Relaxed structures: WSi2

In WSi2, one W atom in 9 was replaced by Sr or Y. All runs used one cell of 27 atoms, in which the atoms and the lattice relaxed.

Sr substituting for W in WSi2 (P6222), 1 in 9, relaxed in r2SCAN:
27
Lattice="0 -8.0985 0 7.073 -4.0492 0.0038 -2.3539 4.0492 6.6173" pbc="T T T"
Si 6.956 -10.811 0.003
Si 4.814 -9.435 0.006
Sr 2.358 -8.088 0.001
Si 4.832 -6.762 0.003
Si 2.358 -5.266 0.001
W 4.711 -4.048 0.008
Si 2.358 -2.823 0.001
Si 5.891 -8.762 2.21
W 1.199 -6.072 2.18
Si 3.498 -4.698 2.206
Si 1.206 -3.378 2.207
Si 5.911 -3.403 2.229
W 3.509 -2.037 2.216
Si 3.629 -7.424 2.271
W 5.909 -6.062 2.275
Si 1.117 -0.692 2.296
W 3.525 -6.062 4.348
Si 1.244 -4.741 4.324
Si -1.267 -3.374 4.349
Si 3.523 -3.403 4.395
W 1.162 -2.023 4.44
Si 3.544 -0.663 4.414
Si -1.137 -0.649 4.414
Si 1.156 0.671 4.413
W -1.147 2.012 4.404
Si 4.62 -1.337 6.618
W -2.349 0.001 6.612

Sr substituting for W in WSi2 (P6222), 1 in 9, relaxed in PBEsol:
27
Lattice="0 -8.0812 0 7.0506 -4.0406 0.0023 -2.3479 4.0406 6.6045" pbc="T T T"
Sr 2.35 -8.071 0.001
Si 4.803 -6.747 0.004
Si 6.967 -5.375 0.005
Si 2.35 -5.267 0.001
W 4.696 -4.039 0.004
Si 2.35 -2.803 0.001
Si 5.867 -8.743 2.202
W 1.194 -6.061 2.177
Si 3.493 -4.69 2.2
Si 1.199 -3.371 2.202
Si 5.893 -3.395 2.219
W 3.5 -2.031 2.21
Si 3.602 -7.41 2.26
W 5.886 -6.051 2.265
Si 1.121 -0.687 2.281
W 3.517 -6.051 4.343
Si 1.232 -4.728 4.325
Si -1.25 -3.37 4.346
Si 3.51 -3.395 4.389
W 1.159 -2.02 4.429
Si 3.536 -0.662 4.406
Si -1.14 -0.649 4.406
Si 1.154 0.669 4.404
W -1.148 2.009 4.396
Si 4.6 -6.747 6.604
Si 2.436 -5.375 6.603
W -2.344 0.002 6.602

Y substituting for W in WSi2 (P6222), 1 in 9, relaxed in r2SCAN:
27
Lattice="0 -8.0657 0 7.0449 -4.0328 0.0034 -2.345 4.0328 6.5769" pbc="T T T"
Y 2.348 -8.062 0.001
Si 4.765 -6.742 0.027
Si 6.988 -5.356 0.022
Si 2.348 -5.271 0.001
W 4.692 -4.032 0.01
Si 2.348 -2.786 0.001
Si 5.862 -8.73 2.194
Si 3.615 -7.397 2.225
W 1.173 -6.045 2.169
Si 3.489 -4.677 2.192
Si 1.193 -3.368 2.198
Si 5.893 -3.381 2.205
W 3.515 -2.024 2.185
Si 1.105 -0.681 2.243
W 5.889 -6.049 2.254
W 3.508 -6.049 4.329
Si 1.247 -4.714 4.337
Si -1.263 -3.365 4.355
Si 3.503 -3.381 4.377
W 1.179 -2.012 4.41
Si 3.535 -0.664 4.389
Si -1.137 -0.645 4.387
Si 1.158 0.665 4.381
W -1.163 2.009 4.394
Si 4.632 -6.742 6.556
Si 2.408 -5.356 6.561
W -2.341 0.001 6.569

Y substituting for W in WSi2 (P6222), 1 in 9, relaxed in PBEsol:
27
Lattice="0 -8.0503 0 7.026 -4.0252 0.0029 -2.3391 4.0252 6.5686" pbc="T T T"
Y 2.342 -8.047 0.001
Si 4.744 -6.728 0.025
Si 2.342 -5.272 0.001
Si 6.976 -5.347 0.02
W 4.679 -4.024 0.007
Si 2.342 -2.771 0.001
Si 5.845 -8.713 2.19
Si 3.592 -7.384 2.22
W 1.171 -6.034 2.168
W 5.871 -6.037 2.246
Si 3.484 -4.671 2.189
Si 1.189 -3.361 2.195
Si 5.877 -3.375 2.2
W 3.506 -2.02 2.184
Si 1.111 -0.677 2.237
W 3.5 -6.037 4.327
Si 1.234 -4.702 4.333
Si -1.248 -3.358 4.35
Si 3.494 -3.375 4.374
W 1.174 -2.008 4.403
Si 3.526 -0.662 4.383
Si -1.139 -0.645 4.382
Si 1.156 0.664 4.376
W -1.161 2.005 4.387
Si 4.627 -6.728 6.548
Si 2.395 -5.347 6.553
W -2.334 0.001 6.563
